Crystal record: PtZnAl2 (P-3m1)

The starting structure is that of SnCu (P6_3/mmc), with Cu replaced by equal parts of Pt and Zn and Sn replaced by Al in one ordered arrangement.

VASP relaxed the cell in PBEsol, with PBE PAW potentials (Al, Zn, Pt), a 500 eV cutoff, Gaussian smearing of 0.1 eV. A copy was also relaxed with the machine-learned potential PET-OMAD-S.

Computing times, on virtual CPUs of a shared server
Method | k-points | One run
PBEsol (VASP) | 10×10×7 | 81 s on 1 CPU
SCAN (VASP) | 10×10×7 | 6.4 min on 4 CPUs
PET-OMAD-S | n/a | under 1 s on 1 CPU
One run is the wall time to compute the 4-atom cell from scratch, at fixed geometry with those k-points, plus any analysis of its bands, orbitals and charges, which differs between methods.

A machine-learned potential finds that this structure, once disturbed, distorts and gains at least 27 meV per atom. The density of states is a broadened average over interpolated bands, and can be 20% or more from the value at the Fermi level itself. The Fermi velocity is from interpolated bands, which at times puts it 10 to 20% too low.

Formation energy (eV/atom): PBEsol gives −0.436, PET-OMAD-S gives −0.426
Volume per atom (Å³): PBEsol gives 17.30, PET-OMAD-S gives 17.49
Bulk modulus (GPa): PET-OMAD-S gives 75
Density of states at E_F (states/eV per atom): PBEsol gives 0.45
Mean Fermi velocity (10⁵ m/s): PBEsol gives 8.3

It has no band gap in PBEsol.

At 0 K, PET-OMAD-S finds no imaginary vibration in a supercell of 32 atoms.

data_PtZnAl2
_symmetry_space_group_name_H-M 'P-3m1'
_symmetry_Int_Tables_number 164
_cell_length_a 3.97
_cell_length_b 3.97
_cell_length_c 5.069
_cell_angle_alpha 90
_cell_angle_beta 90
_cell_angle_gamma 120
loop_
_atom_site_label
_atom_site_fract_x
_atom_site_fract_y
_atom_site_fract_z
Al1 0.3333 0.6667 0.2118
Zn1 0 0 0.5
Pt1 0 0 0